Relaxed structures: Re2MoO9

One point defect at a time was put into Re2MoO9: O vacancy (site 4 of 4); Re vacancy; Mo-on-Re antisite. The perfect cell has 24 atoms. Its lattice was held, and the atoms relaxed.

A neutral O vacancy (site 4 of 4) in Re2MoO9 (Cmmm), 24-atom cell, relaxed in PBE (VASP):
{"group": "Cmmm", "cell": {"a": 7.396, "b": 12.876, "c": 7.599}, "sites": [["Mo", "4l", 0, 0.5, 0.2637], ["O", "2c", 0, 0.5, 0.5], ["O", "4e", 0.25, 0.25, 0], ["O", "4f", 0.25, 0.25, 0.5], ["O", "8n", 0, 0.2171, 0.251], ["O", "16r", 0.1777, 0.3956, 0.239], ["Re", "8m", 0.25, 0.25, 0.2487]]}

A neutral Re vacancy in Re2MoO9 (Cmmm), 24-atom cell, relaxed in PBE (VASP):
23
Lattice="0 0 7.396 6.438 0 3.698 0 7.5994 0" pbc="T T T"
O 3.219 2.016 1.849
Re 3.219 3.8 1.849
O 3.219 5.583 1.849
O 1.359 3.8 2.405
O 1.846 0 2.907
O 3.055 0 3.575
Mo 0 0 3.698
O 0 1.873 3.698
Mo 0 3.8 3.698
O 3.688 3.8 3.741
O 0 5.726 3.698
O 1.406 3.8 5.016
O 1.298 0 5.29
Re 3.219 0 5.547
O 3.219 1.905 5.547
Re 3.219 3.8 5.547
O 3.219 5.694 5.547
O 5.14 0 5.804
O 5.032 3.8 6.078
O 2.751 3.8 7.353
O 3.383 0 7.519
O 4.592 0 8.187
O 5.079 3.8 8.689

A neutral Mo-on-Re antisite in Re2MoO9 (Cmmm), 24-atom cell, relaxed in PBE (VASP):
24
Lattice="0 0 7.396 6.438 0 3.698 0 7.5994 0" pbc="T T T"
Mo 3.219 0 1.849
O 3.219 1.914 1.849
Re 3.219 3.8 1.849
O 3.219 5.685 1.849
O 1.394 0 2.395
O 1.406 3.8 2.381
Mo 0 0 3.698
O 3.675 0 3.716
O 0 1.907 3.698
Mo 0 3.8 3.698
O 3.673 3.8 3.699
O 0 5.693 3.698
O 1.406 0 5.023
O 1.408 3.8 5.018
Re 3.219 0 5.547
O 3.219 1.904 5.547
Re 3.219 3.8 5.547
O 3.219 5.695 5.547
O 5.032 0 6.071
O 5.03 3.8 6.076
O 2.763 0 7.378
O 2.765 3.8 7.395
O 5.044 0 8.699
O 5.032 3.8 8.714
